Relaxed structures: ScHfN2

In ScHfN2, one N atom in 16 was replaced by C or O. All runs used one cell of 32 atoms, in which the atoms and the lattice relaxed.

ScHfN2 (P63/mmc), relaxed in PBEsol:
{"group": "P6_3/mmc", "cell": {"a": 3.153, "c": 10.531}, "sites": [["Hf", "2a", 0, 0, 0], ["N", "4f", "1/3", "2/3", 0.1195], ["Sc", "2d", "1/3", "2/3", 0.75]]}

ScHfN2 (P63/mmc), relaxed in r2SCAN+D3(BJ):
{"group": "P6_3/mmc", "cell": {"a": 3.162, "c": 10.569}, "sites": [["Hf", "2a", 0, 0, 0], ["N", "4f", "1/3", "2/3", 0.1187], ["Sc", "2d", "1/3", "2/3", 0.75]]}

ScHfN2 (P63/mmc), relaxed in HISS:
{"group": "P6_3/mmc", "cell": {"a": 3.161, "c": 10.566}, "sites": [["Hf", "2a", 0, 0, 0], ["N", "4f", "1/3", "2/3", 0.6188], ["Sc", "2c", "1/3", "2/3", 0.25]]}

ScHfN2 (P63/mmc), relaxed in HSE06:
{"group": "P6_3/mmc", "cell": {"a": 3.168, "c": 10.584}, "sites": [["Hf", "2a", 0, 0, 0], ["N", "4f", "1/3", "2/3", 0.1191], ["Sc", "2d", "1/3", "2/3", 0.75]]}

C substituting for N in ScHfN2 (P63/mmc), 1 in 16, relaxed in r2SCAN:
{"group": "P3m1", "cell": {"a": 6.36, "c": 10.622}, "sites": [["C", "1a", 0, 0, 0.6208], ["Hf", "1b", "1/3", "2/3", 0.0005], ["Hf", "1b", "1/3", "2/3", 0.4991], ["Hf", "3d", 0.3313, 0.1656, 0.5009], ["Hf", "3d", 0.3332, 0.1666, 0.0001], ["N", "1a", 0, 0, 0.8845], ["N", "1c", "2/3", "1/3", 0.118], ["N", "1c", "2/3", "1/3", 0.3792], ["N", "3d", 0.0006, 0.5003, 0.6182], ["N", "3d", 0.1668, 0.3337, 0.1182], ["N", "3d", 0.1678, 0.3356, 0.3805], ["N", "3d", 0.5007, 0.0015, 0.882], ["Sc", "1a", 0, 0, 0.2501], ["Sc", "1c", "2/3", "1/3", 0.7498], ["Sc", "3d", 0.1674, 0.3348, 0.7491], ["Sc", "3d", 0.5002, 0.0005, 0.2504]]}

C substituting for N in ScHfN2 (P63/mmc), 1 in 16, relaxed in PBEsol:
{"group": "P3m1", "cell": {"a": 6.321, "c": 10.541}, "sites": [["C", "1a", 0, 0, 0.6215], ["Hf", "1b", "1/3", "2/3", 0.0004], ["Hf", "1b", "1/3", "2/3", 0.4993], ["Hf", "3d", 0.3317, 0.1659, 0.5007], ["Hf", "3d", 0.3332, 0.1666, 0], ["N", "1a", 0, 0, 0.883], ["N", "1c", "2/3", "1/3", 0.119], ["N", "1c", "2/3", "1/3", 0.3784], ["N", "3d", 0.0006, 0.5003, 0.6191], ["N", "3d", 0.1668, 0.3336, 0.1192], ["N", "3d", 0.1677, 0.3354, 0.3796], ["N", "3d", 0.5007, 0.0014, 0.8811], ["Sc", "1a", 0, 0, 0.2502], ["Sc", "1c", "2/3", "1/3", 0.7497], ["Sc", "3d", 0.1675, 0.3351, 0.7495], ["Sc", "3d", 0.5001, 0.0002, 0.2502]]}

C substituting for N in ScHfN2 (P63/mmc), 1 in 16, relaxed in r2SCAN+D3(BJ):
{"group": "P3m1", "cell": {"a": 6.338, "c": 10.585}, "sites": [["C", "1a", 0, 0, 0.6209], ["Hf", "1b", "1/3", "2/3", 0.0005], ["Hf", "1b", "1/3", "2/3", 0.4992], ["Hf", "3d", 0.3314, 0.1657, 0.5008], ["Hf", "3d", 0.3332, 0.1666, 0.0001], ["N", "1a", 0, 0, 0.8841], ["N", "1c", "2/3", "1/3", 0.1182], ["N", "1c", "2/3", "1/3", 0.379], ["N", "3d", 0.0006, 0.5003, 0.6185], ["N", "3d", 0.1668, 0.3336, 0.1184], ["N", "3d", 0.1678, 0.3355, 0.3802], ["N", "3d", 0.5007, 0.0015, 0.8818], ["Sc", "1a", 0, 0, 0.2501], ["Sc", "1c", "2/3", "1/3", 0.7497], ["Sc", "3d", 0.1674, 0.3348, 0.7492], ["Sc", "3d", 0.5002, 0.0004, 0.2504]]}

C substituting for N in ScHfN2 (P63/mmc), 1 in 16, relaxed in HISS:
{"group": "P3m1", "cell": {"a": 6.337, "c": 10.587}, "sites": [["C", "1a", 0, 0, 0.6212], ["Hf", "1b", "1/3", "2/3", 0.0007], ["Hf", "1b", "1/3", "2/3", 0.499], ["Hf", "3d", 0.331, 0.1655, 0.5009], ["Hf", "3d", 0.3331, 0.1666, 0.0002], ["N", "1a", 0, 0, 0.8845], ["N", "1c", "2/3", "1/3", 0.1183], ["N", "1c", "2/3", "1/3", 0.3789], ["N", "3d", 0.0006, 0.5003, 0.6185], ["N", "3d", 0.1668, 0.3336, 0.1185], ["N", "3d", 0.1679, 0.3358, 0.3801], ["N", "3d", 0.5008, 0.0016, 0.8816], ["Sc", "1a", 0, 0, 0.25], ["Sc", "1c", "2/3", "1/3", 0.7498], ["Sc", "3d", 0.1673, 0.3345, 0.749], ["Sc", "3d", 0.5003, 0.0006, 0.2504]]}

C substituting for N in ScHfN2 (P63/mmc), 1 in 16, relaxed in HSE06:
{"group": "P3m1", "cell": {"a": 6.35, "c": 10.603}, "sites": [["C", "1a", 0, 0, 0.6214], ["Hf", "1b", "1/3", "2/3", 0.0007], ["Hf", "1b", "1/3", "2/3", 0.499], ["Hf", "3d", 0.3312, 0.1656, 0.5009], ["Hf", "3d", 0.3331, 0.1666, 0.0001], ["N", "1a", 0, 0, 0.8841], ["N", "1c", "2/3", "1/3", 0.1186], ["N", "1c", "2/3", "1/3", 0.3786], ["N", "3d", 0.0006, 0.5003, 0.6188], ["N", "3d", 0.1668, 0.3336, 0.1188], ["N", "3d", 0.1678, 0.3357, 0.3799], ["N", "3d", 0.5008, 0.0016, 0.8814], ["Sc", "1a", 0, 0, 0.25], ["Sc", "1c", "2/3", "1/3", 0.7499], ["Sc", "3d", 0.1674, 0.3347, 0.7491], ["Sc", "3d", 0.5002, 0.0005, 0.2504]]}

O substituting for N in ScHfN2 (P63/mmc), 1 in 16, relaxed in r2SCAN:
{"group": "P3m1", "cell": {"a": 6.35, "c": 10.595}, "sites": [["Hf", "1b", "1/3", "2/3", 0.0007], ["Hf", "1b", "1/3", "2/3", 0.5015], ["Hf", "3d", 0.3335, 0.1668, 0], ["Hf", "3d", 0.3397, 0.1698, 0.4972], ["N", "1a", 0, 0, 0.8786], ["N", "1c", "2/3", "1/3", 0.1181], ["N", "1c", "2/3", "1/3", 0.3819], ["N", "3d", 0.0005, 0.5003, 0.8821], ["N", "3d", 0.1661, 0.3322, 0.3828], ["N", "3d", 0.1667, 0.3333, 0.1185], ["N", "3d", 0.5006, 0.0013, 0.6181], ["O", "1a", 0, 0, 0.617], ["Sc", "1a", 0, 0, 0.25], ["Sc", "1c", "2/3", "1/3", 0.7494], ["Sc", "3d", 0.0003, 0.5001, 0.2496], ["Sc", "3d", 0.1696, 0.3392, 0.7528]]}

O substituting for N in ScHfN2 (P63/mmc), 1 in 16, relaxed in PBEsol:
{"group": "P3m1", "cell": {"a": 6.308, "c": 10.521}, "sites": [["Hf", "1b", "1/3", "2/3", 0.0008], ["Hf", "1b", "1/3", "2/3", 0.5011], ["Hf", "3d", 0.3335, 0.1668, 0.9999], ["Hf", "3d", 0.3392, 0.1696, 0.4974], ["N", "1a", 0, 0, 0.8777], ["N", "1c", "2/3", "1/3", 0.1192], ["N", "1c", "2/3", "1/3", 0.3808], ["N", "3d", 0.001, 0.5005, 0.8809], ["N", "3d", 0.1661, 0.3322, 0.3815], ["N", "3d", 0.1666, 0.3332, 0.1196], ["N", "3d", 0.5004, 0.0009, 0.6193], ["O", "1a", 0, 0, 0.6185], ["Sc", "1a", 0, 0, 0.25], ["Sc", "1c", "2/3", "1/3", 0.7495], ["Sc", "3d", 0.0003, 0.5001, 0.2497], ["Sc", "3d", 0.1691, 0.3382, 0.7526]]}

O substituting for N in ScHfN2 (P63/mmc), 1 in 16, relaxed in r2SCAN+D3(BJ):
{"group": "P3m1", "cell": {"a": 6.327, "c": 10.558}, "sites": [["Hf", "1b", "1/3", "2/3", 0.0006], ["Hf", "1b", "1/3", "2/3", 0.5014], ["Hf", "3d", 0.3335, 0.1667, 0], ["Hf", "3d", 0.3395, 0.1698, 0.4973], ["N", "1a", 0, 0, 0.8783], ["N", "1c", "2/3", "1/3", 0.1184], ["N", "1c", "2/3", "1/3", 0.3816], ["N", "3d", 0.0006, 0.5003, 0.8818], ["N", "3d", 0.1661, 0.3322, 0.3825], ["N", "3d", 0.1666, 0.3333, 0.1188], ["N", "3d", 0.5006, 0.0012, 0.6184], ["O", "1a", 0, 0, 0.6175], ["Sc", "1a", 0, 0, 0.25], ["Sc", "1c", "2/3", "1/3", 0.7494], ["Sc", "3d", 0.0003, 0.5001, 0.2496], ["Sc", "3d", 0.1694, 0.3388, 0.7527]]}

O substituting for N in ScHfN2 (P63/mmc), 1 in 16, relaxed in HISS:
{"group": "P3m1", "cell": {"a": 6.328, "c": 10.553}, "sites": [["Hf", "1b", "1/3", "2/3", 0.0005], ["Hf", "1b", "1/3", "2/3", 0.5018], ["Hf", "3d", 0.3336, 0.1668, 0], ["Hf", "3d", 0.3401, 0.17, 0.4972], ["N", "1a", 0, 0, 0.8778], ["N", "1c", "2/3", "1/3", 0.1184], ["N", "1c", "2/3", "1/3", 0.3812], ["N", "3d", 0.1662, 0.3323, 0.3825], ["N", "3d", 0.1668, 0.3335, 0.1188], ["N", "3d", 0.5, 0, 0.8818], ["N", "3d", 0.5008, 0.0017, 0.6185], ["O", "1a", 0, 0, 0.6169], ["Sc", "1a", 0, 0, 0.25], ["Sc", "1c", "2/3", "1/3", 0.7493], ["Sc", "3d", 0.1702, 0.3404, 0.7529], ["Sc", "3d", 0.5, 0, 0.2497]]}

O substituting for N in ScHfN2 (P63/mmc), 1 in 16, relaxed in HSE06:
{"group": "P3m1", "cell": {"a": 6.34, "c": 10.572}, "sites": [["Hf", "1b", "1/3", "2/3", 0.0007], ["Hf", "1b", "1/3", "2/3", 0.5017], ["Hf", "3d", 0.3336, 0.1668, 0.9999], ["Hf", "3d", 0.3399, 0.1699, 0.4973], ["N", "1a", 0, 0, 0.8776], ["N", "1c", "2/3", "1/3", 0.1187], ["N", "1c", "2/3", "1/3", 0.381], ["N", "3d", 0.0004, 0.5002, 0.8815], ["N", "3d", 0.1661, 0.3323, 0.3821], ["N", "3d", 0.1667, 0.3334, 0.1192], ["N", "3d", 0.5007, 0.0013, 0.6188], ["O", "1a", 0, 0, 0.6172], ["Sc", "1a", 0, 0, 0.25], ["Sc", "1c", "2/3", "1/3", 0.7493], ["Sc", "3d", 0.1699, 0.3398, 0.7529], ["Sc", "3d", 0.5, 0, 0.2496]]}
